Relaxed structures: LiF

In LiF, a fraction x of the Li atoms was replaced by Na. Every composition used one cell of 8 atoms with 4 of these sites, and the atoms and the lattice relaxed.

NaLi3F4 (Pm-3m), relaxed in PBEsol (VASP):
{"group": "Pm-3m", "cell": {"a": 4.221}, "sites": [["F", "1b", 0.5, 0.5, 0.5], ["F", "3d", 0, 0, 0.5], ["Li", "3c", 0, 0.5, 0.5], ["Na", "1a", 0, 0, 0]]}

NaLi3F4 (Pm-3m), relaxed in LDA (Quantum ESPRESSO):
{"group": "Pm-3m", "cell": {"a": 4.135}, "sites": [["F", "1b", 0.5, 0.5, 0.5], ["F", "3d", 0, 0, 0.5], ["Li", "3c", 0, 0.5, 0.5], ["Na", "1a", 0, 0, 0]]}

Na3LiF4 (Pm-3m), unstable to distortion according to a learned potential, relaxed in PBEsol (VASP):
{"group": "Pm-3m", "cell": {"a": 4.516}, "sites": [["F", "1a", 0, 0, 0], ["F", "3c", 0, 0.5, 0.5], ["Li", "1b", 0.5, 0.5, 0.5], ["Na", "3d", 0, 0, 0.5]]}

Na3LiF4 (Pm-3m), unstable to distortion according to a learned potential, relaxed in LDA (Quantum ESPRESSO):
{"group": "Pm-3m", "cell": {"a": 4.419}, "sites": [["F", "1a", 0, 0, 0], ["F", "3c", 0, 0.5, 0.5], ["Li", "1b", 0.5, 0.5, 0.5], ["Na", "3d", 0, 0, 0.5]]}
